Relaxed structures: Ga2Al2N3P

In Ga2Al2N3P, one Al atom in 8 (3-fold site) was replaced by Sc, Ge or Hg. All runs used one cell of 32 atoms, in which the atoms and the lattice relaxed.

Ga2Al2N3P (R3m), relaxed in HSE06:
{"group": "R3m", "cell": {"a": 3.283, "c": 32.991}, "sites": [["Al", "3a", 0, 0, 0.2462], ["Al", "3a", 0, 0, 0.7606], ["Ga", "3a", 0, 0, 0.5036], ["Ga", "3a", 0, 0, 0.9885], ["N", "3a", 0, 0, 0.1889], ["N", "3a", 0, 0, 0.4437], ["N", "3a", 0, 0, 0.9291], ["P", "3a", 0, 0, 0.6893]]}

Sc substituting for Al (3-fold site) in Ga2Al2N3P (R3m), 1 in 8, relaxed in r2SCAN:
{"group": "R3m", "cell": {"a": 6.602, "c": 33.264}, "sites": [["Al", "3a", 0, 0, 0.2544], ["Al", "9b", 0.0004, 0.5002, 0.2537], ["Al", "9b", 0.1681, 0.3362, 0.0715], ["Ga", "3a", 0, 0, 0.5106], ["Ga", "3a", 0, 0, 0.996], ["Ga", "9b", 0.0026, 0.5013, 0.9959], ["Ga", "9b", 0.1719, 0.3439, 0.8462], ["N", "3a", 0, 0, 0.0556], ["N", "3a", 0, 0, 0.3106], ["N", "3a", 0, 0, 0.5701], ["N", "9b", 0.0008, 0.5004, 0.3108], ["N", "9b", 0.0171, 0.5086, 0.055], ["N", "9b", 0.1685, 0.337, 0.9051], ["P", "3a", 0, 0, 0.8177], ["P", "9b", 0.0009, 0.5005, 0.8097], ["Sc", "3a", 0, 0, 0.7414]]}

Sc substituting for Al (3-fold site) in Ga2Al2N3P (R3m), 1 in 8, relaxed in PBEsol:
{"group": "R3m", "cell": {"a": 6.569, "c": 33.432}, "sites": [["Al", "3a", 0, 0, 0.2548], ["Al", "9b", 0.0004, 0.5002, 0.2538], ["Al", "9b", 0.1677, 0.3355, 0.071], ["Ga", "3a", 0, 0, 0.5109], ["Ga", "3a", 0, 0, 0.9958], ["Ga", "9b", 0.0017, 0.5009, 0.996], ["Ga", "9b", 0.1731, 0.3461, 0.8469], ["N", "3a", 0, 0, 0.0552], ["N", "3a", 0, 0, 0.3109], ["N", "3a", 0, 0, 0.5699], ["N", "9b", 0.001, 0.5005, 0.3107], ["N", "9b", 0.015, 0.5075, 0.0548], ["N", "9b", 0.1686, 0.3373, 0.9053], ["P", "3a", 0, 0, 0.818], ["P", "9b", 0.0011, 0.5005, 0.809], ["Sc", "3a", 0, 0, 0.742]]}

Sc substituting for Al (3-fold site) in Ga2Al2N3P (R3m), 1 in 8, relaxed in HSE06:
{"group": "R3m", "cell": {"a": 6.598, "c": 33.255}, "sites": [["Al", "3a", 0, 0, 0.2453], ["Al", "9b", 0.0027, 0.5013, 0.7619], ["Al", "9b", 0.167, 0.3341, 0.5798], ["Ga", "3a", 0, 0, 0.5041], ["Ga", "3a", 0, 0, 0.9897], ["Ga", "9b", 0.0125, 0.5062, 0.987], ["Ga", "9b", 0.1678, 0.3357, 0.8374], ["N", "3a", 0, 0, 0.1891], ["N", "3a", 0, 0, 0.4446], ["N", "3a", 0, 0, 0.9301], ["N", "9b", 0.0046, 0.5023, 0.9281], ["N", "9b", 0.1671, 0.3343, 0.5226], ["N", "9b", 0.1744, 0.3489, 0.7784], ["P", "3a", 0, 0, 0.6812], ["P", "9b", 0.1671, 0.3342, 0.024], ["Sc", "3a", 0, 0, 0.7578]]}

Ge substituting for Al (3-fold site) in Ga2Al2N3P (R3m), 1 in 8, relaxed in r2SCAN:
{"group": "R3m", "cell": {"a": 6.614, "c": 32.983}, "sites": [["Al", "3a", 0, 0, 0.7467], ["Al", "9b", 0.0004, 0.5002, 0.7462], ["Al", "9b", 0.0012, 0.5006, 0.2603], ["Ga", "3a", 0, 0, 0.0032], ["Ga", "3a", 0, 0, 0.4882], ["Ga", "9b", 0.0004, 0.5002, 0.4887], ["Ga", "9b", 0.1675, 0.3349, 0.3373], ["Ge", "3a", 0, 0, 0.2611], ["N", "3a", 0, 0, 0.4288], ["N", "3a", 0, 0, 0.6898], ["N", "3a", 0, 0, 0.9431], ["N", "9b", 0.0004, 0.5002, 0.6887], ["N", "9b", 0.1669, 0.3338, 0.7625], ["N", "9b", 0.1753, 0.3506, 0.2774], ["P", "3a", 0, 0, 0.1893], ["P", "9b", 0.0009, 0.5004, 0.1888]]}

Ge substituting for Al (3-fold site) in Ga2Al2N3P (R3m), 1 in 8, relaxed in PBEsol:
{"group": "R3m", "cell": {"a": 6.565, "c": 33.208}, "sites": [["Al", "3a", 0, 0, 0.7461], ["Al", "9b", 0, 0.5, 0.7463], ["Al", "9b", 0.1675, 0.3349, 0.5941], ["Ga", "3a", 0, 0, 0.0036], ["Ga", "3a", 0, 0, 0.4878], ["Ga", "9b", 0.0033, 0.5017, 0.4878], ["Ga", "9b", 0.1668, 0.3336, 0.3375], ["Ge", "3a", 0, 0, 0.2593], ["N", "3a", 0, 0, 0.4289], ["N", "3a", 0, 0, 0.6891], ["N", "3a", 0, 0, 0.9438], ["N", "9b", 0.0001, 0.5001, 0.689], ["N", "9b", 0.0007, 0.5003, 0.4288], ["N", "9b", 0.1701, 0.3402, 0.2776], ["P", "3a", 0, 0, 0.1885], ["P", "9b", 0.0013, 0.5006, 0.1898]]}

Ge substituting for Al (3-fold site) in Ga2Al2N3P (R3m), 1 in 8, relaxed in HSE06:
{"group": "R3m", "cell": {"a": 6.605, "c": 32.967}, "sites": [["Al", "3a", 0, 0, 0.7535], ["Al", "9b", 0.0003, 0.5002, 0.2398], ["Al", "9b", 0.1668, 0.3337, 0.0869], ["Ga", "3a", 0, 0, 0.0117], ["Ga", "3a", 0, 0, 0.4965], ["Ga", "9b", 0.0002, 0.5001, 0.4958], ["Ga", "9b", 0.168, 0.3359, 0.3446], ["Ge", "3a", 0, 0, 0.2404], ["N", "3a", 0, 0, 0.0711], ["N", "3a", 0, 0, 0.5565], ["N", "3a", 0, 0, 0.8108], ["N", "9b", 0.0002, 0.5001, 0.0709], ["N", "9b", 0.0071, 0.5036, 0.556], ["N", "9b", 0.1668, 0.3336, 0.1445], ["P", "3a", 0, 0, 0.3111], ["P", "9b", 0.1674, 0.3348, 0.6442]]}

Hg substituting for Al (3-fold site) in Ga2Al2N3P (R3m), 1 in 8, relaxed in r2SCAN:
{"group": "R3m", "cell": {"a": 6.578, "c": 33.592}, "sites": [["Al", "3a", 0, 0, 0.7452], ["Al", "9b", 0.0049, 0.5024, 0.2637], ["Al", "9b", 0.1668, 0.3335, 0.0788], ["Ga", "3a", 0, 0, 0.0038], ["Ga", "3a", 0, 0, 0.4881], ["Ga", "9b", 0.0098, 0.5049, 0.4862], ["Ga", "9b", 0.1681, 0.3361, 0.337], ["Hg", "3a", 0, 0, 0.2539], ["N", "3a", 0, 0, 0.4297], ["N", "3a", 0, 0, 0.6904], ["N", "3a", 0, 0, 0.9446], ["N", "9b", 0.0028, 0.5014, 0.4285], ["N", "9b", 0.1668, 0.3336, 0.0228], ["N", "9b", 0.1834, 0.3668, 0.2801], ["P", "3a", 0, 0, 0.1826], ["P", "9b", 0.167, 0.334, 0.5235]]}

Hg substituting for Al (3-fold site) in Ga2Al2N3P (R3m), 1 in 8, relaxed in PBEsol:
{"group": "R3m", "cell": {"a": 6.564, "c": 33.624}, "sites": [["Al", "3a", 0, 0, 0.7549], ["Al", "9b", 0.0002, 0.5001, 0.7545], ["Al", "9b", 0.1686, 0.3373, 0.5697], ["Ga", "3a", 0, 0, 0.0121], ["Ga", "3a", 0, 0, 0.4962], ["Ga", "9b", 0.0026, 0.5013, 0.4964], ["Ga", "9b", 0.1715, 0.3431, 0.3473], ["Hg", "3a", 0, 0, 0.2457], ["N", "3a", 0, 0, 0.0703], ["N", "3a", 0, 0, 0.5553], ["N", "3a", 0, 0, 0.8098], ["N", "9b", 0.0004, 0.5002, 0.8106], ["N", "9b", 0.0318, 0.5159, 0.5534], ["N", "9b", 0.168, 0.336, 0.405], ["P", "3a", 0, 0, 0.3168], ["P", "9b", 0.0009, 0.5004, 0.3095]]}

Hg substituting for Al (3-fold site) in Ga2Al2N3P (R3m), 1 in 8, relaxed in HSE06:
{"group": "R3m", "cell": {"a": 6.568, "c": 33.621}, "sites": [["Al", "3a", 0, 0, 0.245], ["Al", "9b", 0.0051, 0.5026, 0.7638], ["Al", "9b", 0.1668, 0.3335, 0.5787], ["Ga", "3a", 0, 0, 0.5038], ["Ga", "3a", 0, 0, 0.9879], ["Ga", "9b", 0.0094, 0.5047, 0.986], ["Ga", "9b", 0.1681, 0.3362, 0.837], ["Hg", "3a", 0, 0, 0.7545], ["N", "3a", 0, 0, 0.1904], ["N", "3a", 0, 0, 0.4448], ["N", "3a", 0, 0, 0.9296], ["N", "9b", 0.0027, 0.5013, 0.9284], ["N", "9b", 0.1668, 0.3336, 0.5227], ["N", "9b", 0.1829, 0.3658, 0.7801], ["P", "3a", 0, 0, 0.6831], ["P", "9b", 0.1671, 0.3341, 0.0237]]}
